Relaxed structures: MoIrSi

In MoIrSi, every Mo atom was replaced by V or Nb. Each began in the structure of MoIrSi, and the atoms and the lattice relaxed within its symmetry.

MoIrSi (P-62m), relaxed in PBEsol (VASP):
{"group": "P-62m", "cell": {"a": 6.169, "c": 3.839}, "sites": [["Ir", "3g", 0, 0.7415, 0.5], ["Mo", "3f", 0, 0.4122, 0], ["Si", "1a", 0, 0, 0], ["Si", "2d", "1/3", "2/3", 0.5]]}

MoIrSi (P-62m), relaxed in OFR2 (VASP):
{"group": "P-62m", "cell": {"a": 6.177, "c": 3.841}, "sites": [["Ir", "3g", 0, 0.7409, 0.5], ["Mo", "3f", 0, 0.4116, 0], ["Si", "1a", 0, 0, 0], ["Si", "2d", "1/3", "2/3", 0.5]]}

VIrSi (P-62m), spin-polarized, relaxed in PBEsol (VASP):
{"group": "P-62m", "cell": {"a": 6.181, "c": 3.711}, "sites": [["Ir", "3g", 0, 0.7436, 0.5], ["Si", "1a", 0, 0, 0], ["Si", "2d", "1/3", "2/3", 0.5], ["V", "3f", 0, 0.4168, 0]]}

VIrSi (P-62m), spin-polarized, relaxed in OFR2 (VASP) (doubtful):
{"group": "P-62m", "cell": {"a": 6.201, "c": 3.728}, "sites": [["Ir", "3g", 0, 0.7441, 0.5], ["Si", "1a", 0, 0, 0], ["Si", "2d", "1/3", "2/3", 0.5], ["V", "3f", 0, 0.4155, 0]]}

NbIrSi (P-62m), relaxed in OFR2 (VASP):
{"group": "P-62m", "cell": {"a": 6.349, "c": 3.796}, "sites": [["Ir", "3g", 0, 0.7449, 0.5], ["Nb", "3f", 0, 0.4144, 0], ["Si", "1a", 0, 0, 0], ["Si", "2d", "1/3", "2/3", 0.5]]}

NbIrSi (P-62m), held on the lattice of MoIrSi, relaxed in PBEsol (VASP):
{"group": "P-62m", "cell": {"a": 6.169, "c": 3.839}, "sites": [["Ir", "3g", 0, 0.7469, 0.5], ["Nb", "3f", 0, 0.4176, 0], ["Si", "1a", 0, 0, 0], ["Si", "2d", "1/3", "2/3", 0.5]]}

NbIrSi (P-62m), held on the lattice of MoIrSi, relaxed in OFR2 (VASP):
{"group": "P-62m", "cell": {"a": 6.177, "c": 3.841}, "sites": [["Ir", "3g", 0, 0.7461, 0.5], ["Nb", "3f", 0, 0.4172, 0], ["Si", "1a", 0, 0, 0], ["Si", "2d", "1/3", "2/3", 0.5]]}
